Computed properties of Au3Cu4Si (P4/mmm)

The starting structure is a calculated one from the Alexandria database (agm005982965). Relaxed with r2SCAN (GPAW) in place of r2SCAN (VASP), this cell has proportions that differ by 4%, so its geometry is uncertain.

How was it computed?
r2SCAN: meta-GGA DFT (VASP), gave the structure
PET-OMat-S: machine-learned potential, relaxed for itself

Computing times, on virtual CPUs of a shared AMD EPYC server
Method | k-points | One run
r2SCAN (VASP) | 14×14×3 | not given
r2SCAN (GPAW) | 14×14×3 | 2.4 min on 8 CPUs
TM (VASP) | 14×14×3 | not given
rSCAN (VASP) | 14×14×3 | not given
PET-OMat-S | n/a | under 1 s on 1 CPU
One run is the wall time to compute the 8-atom cell from scratch, at fixed geometry with those k-points, plus any analysis of its bands, orbitals and charges, which differs between methods.

The density of states is a broadened average over interpolated bands, and can be 20% or more from the value at the Fermi level itself. The k-mesh alone can make changes of about 3% in the density of states, so its trend here is hardly resolved.

Where are the atoms?
data_Au3Cu4Si
_symmetry_space_group_name_H-M 'P4/mmm'
_symmetry_Int_Tables_number 123
_cell_length_a 2.797
_cell_length_b 2.797
_cell_length_c 14.388
_cell_angle_alpha 90
_cell_angle_beta 90
_cell_angle_gamma 90
loop_
_atom_site_label
_atom_site_fract_x
_atom_site_fract_y
_atom_site_fract_z
Si1 0.5 0.5 0.5
Cu1 0 0 0.1285
Cu2 0 0 0.3923
Au1 0.5 0.5 0
Au2 0.5 0.5 0.2567

What does the calculation predict?
Formation energy (eV/atom): r2SCAN gives 0.005, PET-OMat-S gives −0.010
Volume per atom (Å³): r2SCAN gives 14.07, PET-OMat-S gives 14.40
Bulk modulus (GPa): PET-OMat-S gives 131
Density of states at E_F (states/eV per atom): r2SCAN gives 0.28

It has no band gap in r2SCAN.

What is known of its stability?
At 0 K, PET-OMat-S finds a vibration that is very soft or unstable.